Relaxed structures: Hg5Zn3Te8

In Hg5Zn3Te8, one Zn atom in 6 (site 2 of 3) was replaced by Al or Cd. All runs used one cell of 32 atoms, in which the atoms and the lattice relaxed.

Al substituting for Zn (site 2 of 3) in Hg5Zn3Te8 (P1), 1 in 6, relaxed in r2SCAN:
32
Lattice="0.0446 9.0061 0.0105 9.9529 2.3001 -0.023 -0.5039 -2.2677 -11.8427" pbc="T T T"
Te 4.074 0.012 -10.704
Te 4.152 4.55 -10.655
Hg 5.781 2.235 -10.406
Hg 5.865 6.804 -10.412
Te 0.307 2.246 -9.194
Te 0.357 6.73 -9.163
Hg 1.996 0.014 -8.787
Hg 2.054 4.409 -8.774
Te 6.942 2.284 -7.709
Te 6.967 6.821 -7.701
Zn 8.446 4.543 -7.306
Al 8.424 9.05 -7.344
Te 3.028 0.012 -6.16
Te 3.091 4.515 -6.155
Hg 4.754 2.223 -5.802
Hg 4.776 6.775 -5.798
Te 9.5 9.061 -4.868
Te 9.479 4.562 -4.842
Zn 1.006 0.034 -4.457
Zn 1.044 4.473 -4.478
Te 6.041 2.305 -3.301
Te 6.062 6.801 -3.295
Zn 7.488 4.549 -3.045
Zn 7.478 9.05 -3.047
Te 2.109 4.533 -2.051
Te 2.117 9.001 -2.021
Hg 3.757 2.243 -1.589
Hg 3.825 6.75 -1.523
Te 8.37 9.029 -0.563
Te 8.317 4.556 -0.539
Hg 9.938 2.286 -0.142
Hg 0.074 4.46 -0.106

Al substituting for Zn (site 2 of 3) in Hg5Zn3Te8 (P1), 1 in 6, relaxed in PBEsol:
32
Lattice="0.0432 8.9604 0.0149 9.8446 2.2874 -0.0015 -0.5222 -2.262 -11.7192" pbc="T T T"
Te 4.026 0.005 -10.585
Te 4.092 4.509 -10.542
Hg 5.702 2.218 -10.26
Hg 5.763 6.752 -10.266
Te 0.307 2.237 -9.104
Te 0.359 6.705 -9.087
Hg 1.959 0.019 -8.687
Hg 2.003 4.411 -8.677
Te 6.854 2.281 -7.617
Te 6.877 6.761 -7.609
Zn 8.344 4.512 -7.211
Al 8.319 8.995 -7.244
Te 2.999 0.008 -6.094
Te 3.054 4.489 -6.09
Hg 4.69 2.217 -5.734
Hg 4.712 6.736 -5.728
Te 9.372 4.529 -4.768
Te 9.4 9.006 -4.777
Zn 0.984 0.025 -4.41
Zn 1.02 4.444 -4.426
Te 5.965 2.283 -3.25
Te 5.985 6.755 -3.242
Zn 7.39 4.514 -3
Zn 7.381 8.993 -2.998
Te 2.081 4.507 -2.015
Te 2.094 8.959 -1.986
Hg 3.699 2.239 -1.556
Hg 3.756 6.721 -1.501
Te 8.227 4.532 -0.514
Te 8.271 8.985 -0.529
Hg 9.814 2.275 -0.117
Hg 0.048 4.448 -0.095

Cd substituting for Zn (site 2 of 3) in Hg5Zn3Te8 (P1), 1 in 6, relaxed in r2SCAN:
32
Lattice="-0.0006 9.08 0.0011 9.8972 2.2693 -0.0034 -0.5164 -2.2714 -11.7996" pbc="T T T"
Te 4.07 4.519 -10.708
Te 4.149 0.017 -10.644
Hg 5.789 2.312 -10.344
Hg 5.718 6.767 -10.303
Te 0.44 6.813 -9.252
Te 0.322 2.269 -9.136
Hg 2.009 0.031 -8.797
Hg 2.004 4.513 -8.773
Te 6.813 2.374 -7.691
Te 6.817 6.703 -7.684
Zn 8.309 4.535 -7.279
Cd 8.311 9.082 -7.282
Te 3.019 -0.001 -6.15
Te 2.981 4.542 -6.121
Hg 4.666 2.286 -5.818
Hg 4.674 6.799 -5.815
Te 9.402 4.533 -4.818
Te 9.46 9.081 -4.678
Zn 0.988 0.022 -4.433
Zn 0.959 4.515 -4.401
Te 5.988 2.265 -3.304
Te 5.987 6.808 -3.301
Zn 7.401 4.536 -3.039
Zn 7.399 9.078 -2.99
Te 2.073 4.511 -1.99
Te 2.099 9.104 -2.027
Hg 3.7 6.802 -1.615
Hg 3.774 2.274 -1.525
Te 8.301 4.54 -0.547
Te 8.265 9.079 -0.494
Hg 0.018 -0.011 -0.121
Hg 0.006 4.553 -0.051

Cd substituting for Zn (site 2 of 3) in Hg5Zn3Te8 (P1), 1 in 6, relaxed in PBEsol:
32
Lattice="-0.0013 8.995 0.0019 9.8168 2.2473 0 -0.5158 -2.2512 -11.6974" pbc="T T T"
Te 4.107 0.013 -10.557
Te 4.04 4.478 -10.608
Hg 5.735 2.28 -10.248
Hg 5.679 6.711 -10.214
Te 0.435 6.749 -9.17
Te 0.323 2.246 -9.061
Hg 1.999 0.029 -8.714
Hg 1.99 4.471 -8.697
Te 6.757 2.348 -7.625
Te 6.758 6.642 -7.617
Zn 8.245 4.493 -7.215
Cd 8.244 8.995 -7.216
Te 2.999 -0.001 -6.095
Te 2.959 4.498 -6.069
Hg 4.634 2.264 -5.768
Hg 4.637 6.733 -5.764
Te 9.324 4.49 -4.773
Te 9.381 8.995 -4.637
Zn 0.976 0.021 -4.397
Zn 0.949 4.473 -4.364
Te 5.929 2.243 -3.27
Te 5.928 6.742 -3.267
Zn 7.334 4.492 -3.013
Zn 7.33 8.992 -2.966
Te 2.052 4.472 -1.968
Te 2.076 9.015 -2.003
Hg 3.669 6.739 -1.584
Hg 3.727 2.252 -1.515
Te 8.227 4.497 -0.536
Te 8.198 8.993 -0.488
Hg 0.015 -0.007 -0.112
Hg 0.004 4.506 -0.047
